Relaxed structures: In3AlN3P

In In3AlN3P, every P atom was replaced by As or Sb. Each began in the structure of In3AlN3P, and the atoms and the lattice relaxed within its symmetry.

In3AlN3P (P3m1), relaxed in r2SCAN (VASP):
{"group": "P3m1", "cell": {"a": 3.561, "c": 11.934}, "sites": [["Al", "1a", 0, 0, 0.267], ["In", "1a", 0, 0, 0.7215], ["In", "1c", "2/3", "1/3", 0.0433], ["In", "1c", "2/3", "1/3", 0.4808], ["N", "1a", 0, 0, 0.4226], ["N", "1c", "2/3", "1/3", 0.2263], ["N", "1c", "2/3", "1/3", 0.6628], ["P", "1a", 0, 0, 0.9356]]}

In3AlN3P (P3m1), relaxed in PBEsol (VASP):
{"group": "P3m1", "cell": {"a": 3.543, "c": 11.944}, "sites": [["Al", "1a", 0, 0, 0.2665], ["In", "1a", 0, 0, 0.721], ["In", "1c", "2/3", "1/3", 0.0445], ["In", "1c", "2/3", "1/3", 0.4811], ["N", "1a", 0, 0, 0.4229], ["N", "1c", "2/3", "1/3", 0.2264], ["N", "1c", "2/3", "1/3", 0.6628], ["P", "1a", 0, 0, 0.9348]]}

In3AlN3As (P3m1), unstable to distortion according to a learned potential, relaxed in r2SCAN (VASP):
{"group": "P3m1", "cell": {"a": 3.566, "c": 12.236}, "sites": [["Al", "1a", 0, 0, 0.2708], ["As", "1a", 0, 0, 0.9328], ["In", "1a", 0, 0, 0.713], ["In", "1c", "2/3", "1/3", 0.0529], ["In", "1c", "2/3", "1/3", 0.479], ["N", "1a", 0, 0, 0.4226], ["N", "1c", "2/3", "1/3", 0.2312], ["N", "1c", "2/3", "1/3", 0.6576]]}

In3AlN3As (P3m1), unstable to distortion according to a learned potential, relaxed in PBEsol (VASP):
{"group": "P3m1", "cell": {"a": 3.535, "c": 12.317}, "sites": [["Al", "1a", 0, 0, 0.2708], ["As", "1a", 0, 0, 0.9317], ["In", "1a", 0, 0, 0.712], ["In", "1c", "2/3", "1/3", 0.0554], ["In", "1c", "2/3", "1/3", 0.4794], ["N", "1a", 0, 0, 0.4224], ["N", "1c", "2/3", "1/3", 0.2319], ["N", "1c", "2/3", "1/3", 0.6564]]}

In3AlN3Sb (P3m1), unstable to distortion according to a learned potential, relaxed in PBEsol (VASP):
{"group": "P3m1", "cell": {"a": 3.333, "c": 14.701}, "sites": [["Al", "1a", 0, 0, 0.2962], ["In", "1a", 0, 0, 0.6852], ["In", "1c", "2/3", "1/3", 0.109], ["In", "1c", "2/3", "1/3", 0.4804], ["N", "1a", 0, 0, 0.4231], ["N", "1c", "2/3", "1/3", 0.2602], ["N", "1c", "2/3", "1/3", 0.6256], ["Sb", "1a", 0, 0, 0.8802]]}

In3AlN3As (P3m1), held on the lattice of In3AlN3P, relaxed in r2SCAN (VASP):
{"group": "P3m1", "cell": {"a": 3.562, "c": 11.932}, "sites": [["Al", "1a", 0, 0, 0.2697], ["As", "1a", 0, 0, 0.9322], ["In", "1a", 0, 0, 0.7129], ["In", "1c", "2/3", "1/3", 0.0514], ["In", "1c", "2/3", "1/3", 0.4782], ["N", "1a", 0, 0, 0.4242], ["N", "1c", "2/3", "1/3", 0.2322], ["N", "1c", "2/3", "1/3", 0.6592]]}

In3AlN3As (P3m1), held on the lattice of In3AlN3P, relaxed in PBEsol (VASP):
{"group": "P3m1", "cell": {"a": 3.543, "c": 11.944}, "sites": [["Al", "1a", 0, 0, 0.2694], ["As", "1a", 0, 0, 0.9311], ["In", "1a", 0, 0, 0.7116], ["In", "1c", "2/3", "1/3", 0.0533], ["In", "1c", "2/3", "1/3", 0.4783], ["N", "1a", 0, 0, 0.4245], ["N", "1c", "2/3", "1/3", 0.233], ["N", "1c", "2/3", "1/3", 0.6588]]}
